La2OsCo3 (P63/mmc)

The starting structure is that of LaOs2 (P63/mmc), with the Os on one of its sites replaced by Co.

Method
VASP relaxed the atoms and the lattice in PBE, with PBE PAW potentials (Co, La, Os), a 520 eV cutoff, Gaussian smearing of 0.1 eV and 6×6×3 k-points along the computed cell's own vectors. The spins are collinear and spin–orbit coupling is left out, so no moment has an orbital part. An atom's moment is the part within a sphere round it, so the atoms' moments needn't add up to the cell's.

Computing times, on virtual CPUs of a shared Intel Xeon server
Method | k-points | Work | Runs | Total CPU time
PBE (VASP) | 6×6×3 | 1 cell of 12 atoms, relaxed | 6 | 9.9 h
A total includes any relaxation, mostly from another method's geometry, and further runs for band edges, spin states, other properties or references, whose cells and meshes can differ.

The PBE formation energy is against the pure elements, each relaxed by the same method, and has no fitted corrections. In a test on known compounds, such values lay typically 0.05 eV per atom from measured enthalpies, and over 0.18 in one case of ten. It doesn't show whether the crystal is stable against other compounds.

Structure
The crystal is hexagonal (P63/mmc). Its 12-atom cell in fractional coordinates:
a, b, c = 5.36, 5.36, 8.306 Å; α, β, γ = 90°, 90°, 120°
Co 0.8437 0.1563 0.25
Co 0.8437 0.6875 0.25
Co 0.3125 0.1563 0.25
Co 0.1563 0.8437 0.75
Co 0.1563 0.3125 0.75
Co 0.6875 0.8437 0.75
La 0.3333 0.6667 0.4377
La 0.6667 0.3333 0.5623
La 0.6667 0.3333 0.9377
La 0.3333 0.6667 0.0623
Os 0 0 0.5
Os 0 0 0

Spin moments in μB, in the same order of atoms:
PBE: 0.00 0.00 0.00 0.00 0.00 0.00 0.00 0.00 0.00 0.00 0.00 0.00

Results
Net spin moment of the 12-atom cell: PBE gives 0.00 μB
Formation energy: PBE gives −0.047 eV/atom
Volume: PBE gives 17.22 Å³ per atom

In PBE the state given has no atom with a moment of 0.1 μB or more, and no gap or one of under 0.1 eV. Its spins started with sizes of 2.5 μB on Co. The crystal was first relaxed from a start with parallel spins, and two other patterns of signs were then tried at that geometry. Both ended with much the same moments as the first. An order that wasn't tried may lie lower. The relaxation kept the symmetry of the atoms and their starting spins. Any distortions of under 0.02 Å were then averaged out.